Relaxed structures: Ag4TiS4

Films of Ag4TiS4 with (100) faces were cut to different thicknesses. Each has the bulk's composition, and bare surfaces. Indices refer to the conventional cell of the ordered crystal (I-42m). The in-plane lattice was held at the bulk's, and all atoms relaxed.

The (100) surface of Ag4TiS4 (I-42m), 5.9 Å film, relaxed in PBEsol (VASP):
18
Lattice="5.8996 0 0 0 10.8266 0 0 0 18.6085" pbc="T T F"
S 1.688 4.152 6.05
S 4.211 6.675 6.05
Ag 0 5.413 7.347
Ti 2.95 5.413 7.44
Ag 1.472 2.798 7.968
Ag 4.428 8.029 7.968
Ag 0 0 8.361
S 4.284 4.008 8.755
S 1.615 6.819 8.755
S 1.334 1.405 9.854
S 4.565 9.421 9.854
Ag 2.95 5.413 10.248
Ag 4.422 2.616 10.641
Ag 1.478 8.211 10.641
Ti 0 0 11.169
Ag 2.95 0 11.261
S 4.638 1.262 12.558
S 1.261 9.565 12.558

The (100) surface of Ag4TiS4 (I-42m), 8.8 Å film, relaxed in PBEsol (VASP):
27
Lattice="5.8996 0 0 0 10.8266 0 0 0 21.5584" pbc="T T F"
S 1.636 4.407 6.166
S 4.263 6.42 6.166
Ti 2.95 5.413 7.708
Ag 0 5.413 7.848
Ag 1.449 2.899 7.892
Ag 4.45 7.928 7.892
Ag 0 0 7.991
S 4.142 3.915 9.053
S 1.758 6.912 9.053
S 1.336 1.341 9.546
S 4.563 9.486 9.546
Ti 0 0 10.779
Ag 2.95 0 10.779
Ag 0 4.003 10.779
Ag 2.95 5.413 10.779
Ag 0 6.824 10.779
S 4.563 1.341 12.012
S 1.336 9.486 12.012
S 1.758 3.915 12.505
S 4.142 6.912 12.505
Ag 0 0 13.567
Ag 4.45 2.899 13.667
Ag 0 5.413 13.71
Ag 1.449 7.928 13.667
Ti 2.95 5.413 13.851
S 4.263 4.407 15.393
S 1.636 6.42 15.393

The (100) surface of Ag4TiS4 (I-42m), 11.8 Å film, relaxed in PBEsol (VASP):
36
Lattice="5.8996 0 0 0 10.8266 0 0 0 24.5084" pbc="T T F"
S 1.657 4.178 6.212
S 4.243 6.649 6.212
Ag 0 5.413 7.607
Ti 2.95 5.413 7.596
Ag 0 0 8.238
Ag 1.623 2.864 8.178
Ag 4.276 7.962 8.178
S 4.197 3.948 8.909
S 1.703 6.879 8.909
S 1.527 1.129 9.759
S 4.372 9.698 9.759
Ag 2.95 5.413 10.514
Ag 5.776 3.086 10.587
Ag 0.123 7.74 10.587
Ti 0 0 11.063
Ag 2.95 0 11.672
S 1.781 3.908 12.16
S 4.119 6.919 12.16
S 4.73 1.505 12.349
S 1.169 9.321 12.349
Ag 0 5.413 12.836
Ti 2.95 5.413 13.446
Ag 2.827 2.327 13.921
Ag 3.073 8.5 13.921
Ag 0 0 13.995
S 4.477 4.284 14.749
S 1.422 6.542 14.749
S 1.247 1.465 15.599
S 4.653 9.361 15.599
Ag 4.573 2.549 16.33
Ag 2.95 5.413 16.271
Ag 1.327 8.278 16.33
Ti 0 0 16.912
Ag 2.95 0 16.901
S 4.607 1.236 18.296
S 1.293 9.591 18.296
